Relaxed structures: Ti2VMoC4

Films of Ti2VMoC4 with (11-20) faces were cut to different thicknesses. Each has the bulk's composition, and bare surfaces. The in-plane lattice was held at the bulk's, and all atoms relaxed.

Ti2VMoC4 (R3m), relaxed in PBEsol:
{"group": "R3m", "cell": {"a": 3.006, "c": 29.573}, "sites": [["C", "3a", 0, 0, 0.122], ["C", "3a", 0, 0, 0.377], ["C", "3a", 0, 0, 0.6258], ["C", "3a", 0, 0, 0.8749], ["Mo", "3a", 0, 0, 0.4987], ["Ti", "3a", 0, 0, 0.0014], ["Ti", "3a", 0, 0, 0.2506], ["V", "3a", 0, 0, 0.7497]]}

The (11-20) surface of Ti2VMoC4 (R3m), 4.5 Å film, relaxed in r2SCAN:
24
Lattice="10.0797 -0.0004 0 -0.9095 5.1653 0 0 0 16.0063" pbc="T T F"
C 6.036 1.934 6.436
C 8.565 0.474 6.502
C 3.25 3.262 6.456
C 0.416 4.487 6.485
Ti 2.311 1.305 6.592
Ti 9.615 2.61 6.577
Mo 5.117 0.147 6.676
V 6.872 3.837 6.758
C 3.663 0.703 8.003
V 7.464 1.203 8.003
C 0.911 1.933 8.003
Mo 4.472 2.697 8.003
C 8.253 3.138 8.003
Ti 1.795 3.912 8.003
C 5.515 4.567 8.003
Ti -0.898 5.13 8.003
V 6.872 3.837 9.248
Mo 5.117 0.147 9.33
Ti 2.311 1.305 9.414
Ti 9.615 2.61 9.43
C 8.565 0.474 9.504
C 0.416 4.487 9.521
C 6.036 1.934 9.57
C 3.25 3.262 9.55

The (11-20) surface of Ti2VMoC4 (R3m), 4.5 Å film, relaxed in PBEsol:
24
Lattice="10.0094 0 0 -0.9029 5.1281 0 0 0 16.0063" pbc="T T F"
C 5.993 1.926 6.446
C 8.525 0.504 6.504
C 3.235 3.274 6.454
C 0.423 4.473 6.489
Ti 2.29 1.288 6.598
Ti 9.528 2.573 6.589
Mo 5.065 0.085 6.684
V 6.823 3.818 6.739
C 3.634 0.682 8.003
V 7.38 1.217 8.003
C 0.901 1.922 8.003
Mo 4.494 2.637 8.003
C 8.179 3.138 8.003
Ti 1.784 3.88 8.003
C 5.5 4.519 8.003
Ti 9.108 5.098 8.003
Mo 5.065 0.085 9.323
V 6.823 3.818 9.268
Ti 2.29 1.288 9.409
Ti 9.528 2.573 9.417
C 8.525 0.504 9.502
C 0.423 4.473 9.517
C 5.993 1.926 9.56
C 3.235 3.274 9.553

The (11-20) surface of Ti2VMoC4 (R3m), 6.0 Å film, relaxed in r2SCAN:
32
Lattice="10.0797 -0.0004 0 -0.9095 5.1653 0 0 0 17.5095" pbc="T T F"
C 8.562 0.523 6.539
C 6.031 1.947 6.472
C 3.274 3.322 6.457
C 0.439 4.522 6.509
Ti 2.288 1.263 6.594
Ti 9.607 2.64 6.59
Mo 5.098 0.031 6.736
V 6.862 3.844 6.786
V 7.397 1.27 7.825
Mo 4.578 2.589 7.841
C 0.895 1.94 7.884
Ti 1.822 3.889 7.907
Ti 9.155 5.154 7.928
C 3.646 0.66 7.964
C 8.228 3.198 7.96
C 5.56 4.527 8.004
C 8.683 0.616 9.549
C 6.014 1.944 9.505
C 3.191 3.243 9.545
Ti 2.277 1.307 9.603
Ti 9.61 2.572 9.581
C 0.44 4.522 9.626
Mo 5.033 0.006 9.668
V 6.942 3.853 9.684
V 7.316 1.261 10.723
Mo 4.644 2.614 10.773
Ti 10.062 0.057 10.92
Ti 1.833 3.846 10.915
C 0.894 1.939 11.001
C 8.108 3.106 10.971
C 5.576 4.53 11.038
C 3.729 0.739 11.053

The (11-20) surface of Ti2VMoC4 (R3m), 6.0 Å film, relaxed in PBEsol:
32
Lattice="10.0094 0 0 -0.9029 5.1281 0 0 0 17.5095" pbc="T T F"
C 8.504 0.523 6.544
C 5.984 1.935 6.479
C 3.262 3.309 6.46
C 0.44 4.486 6.513
Ti 2.272 1.25 6.602
Ti 9.529 2.608 6.608
Mo 5.063 0.021 6.742
V 6.814 3.831 6.793
V 7.335 1.271 7.872
C 0.891 1.922 7.906
Mo 4.551 2.566 7.888
Ti 1.808 3.857 7.927
Ti 9.091 5.116 7.944
C 3.618 0.652 7.977
C 8.17 3.181 7.983
C 5.527 4.497 8.032
C 8.622 0.617 9.526
C 5.979 1.933 9.477
C 3.166 3.216 9.532
Mo 5.003 0.002 9.622
Ti 2.259 1.293 9.583
Ti 9.542 2.552 9.566
V 6.884 3.835 9.637
C 0.44 4.486 9.603
V 7.266 1.267 10.716
Mo 4.611 2.585 10.768
Ti 9.981 0.044 10.901
Ti 1.821 3.814 10.907
C 3.713 0.745 11.049
C 0.892 1.922 10.997
C 8.053 3.087 10.965
C 5.533 4.499 11.03

The (11-20) surface of Ti2VMoC4 (R3m), 7.5 Å film, relaxed in r2SCAN:
40
Lattice="10.0797 -0.0004 0 -0.9095 5.1653 0 0 0 19.0126" pbc="T T F"
C 6.034 1.959 6.43
C 3.282 3.295 6.412
C 8.573 0.531 6.527
C 0.44 4.499 6.479
Ti 2.286 1.252 6.566
Ti 9.574 2.61 6.585
Mo 5.123 0.135 6.689
V 6.866 3.796 6.772
Mo 4.49 2.685 7.832
V 7.459 1.187 7.928
C 0.907 1.929 7.899
Ti 1.78 3.89 7.934
C 3.67 0.684 7.951
C 8.205 3.171 7.989
C 5.566 4.535 7.982
Ti 9.172 5.14 7.969
Mo 5.108 0.122 9.506
C 8.686 0.635 9.506
Ti 2.314 1.316 9.506
C 6.008 1.957 9.506
Ti 9.589 2.549 9.506
C 3.208 3.24 9.506
V 6.835 3.791 9.506
C 0.455 4.504 9.506
C 8.205 3.171 11.024
C 5.566 4.535 11.031
Ti 9.172 5.14 11.044
C 3.67 0.684 11.061
V 7.459 1.187 11.084
C 0.907 1.929 11.114
Ti 1.78 3.89 11.079
Mo 4.49 2.685 11.181
V 6.866 3.796 12.24
Mo 5.123 0.135 12.323
Ti 2.286 1.252 12.447
Ti 9.574 2.61 12.427
C 8.573 0.531 12.486
C 0.44 4.499 12.533
C 6.034 1.959 12.582
C 3.282 3.295 12.601

The (11-20) surface of Ti2VMoC4 (R3m), 7.5 Å film, relaxed in PBEsol:
40
Lattice="10.0094 0 0 -0.9029 5.1281 0 0 0 19.0126" pbc="T T F"
C 5.993 1.944 6.439
C 3.263 3.288 6.431
C 8.514 0.533 6.542
C 0.435 4.471 6.493
Ti 2.279 1.259 6.588
Ti 9.502 2.584 6.606
Mo 5.081 0.097 6.711
V 6.819 3.784 6.787
C 0.901 1.918 7.918
Mo 4.495 2.636 7.878
Ti 1.777 3.863 7.944
C 3.636 0.668 7.972
V 7.387 1.199 7.961
C 8.15 3.158 8.009
C 5.527 4.503 8.008
Ti 9.105 5.106 7.977
Mo 5.046 0.078 9.506
C 8.622 0.631 9.506
Ti 2.288 1.3 9.506
C 5.971 1.949 9.506
Ti 9.53 2.538 9.506
C 3.179 3.22 9.506
V 6.797 3.787 9.506
C 0.448 4.474 9.506
C 3.636 0.668 11.04
C 8.15 3.158 11.003
C 5.527 4.503 11.004
Ti 9.105 5.106 11.035
V 7.387 1.199 11.051
C 0.901 1.918 11.095
Mo 4.495 2.636 11.134
Ti 1.777 3.863 11.069
V 6.819 3.784 12.226
Mo 5.081 0.097 12.302
Ti 2.279 1.259 12.425
Ti 9.502 2.584 12.407
C 8.514 0.533 12.471
C 0.435 4.471 12.519
C 5.993 1.944 12.574
C 3.263 3.288 12.582
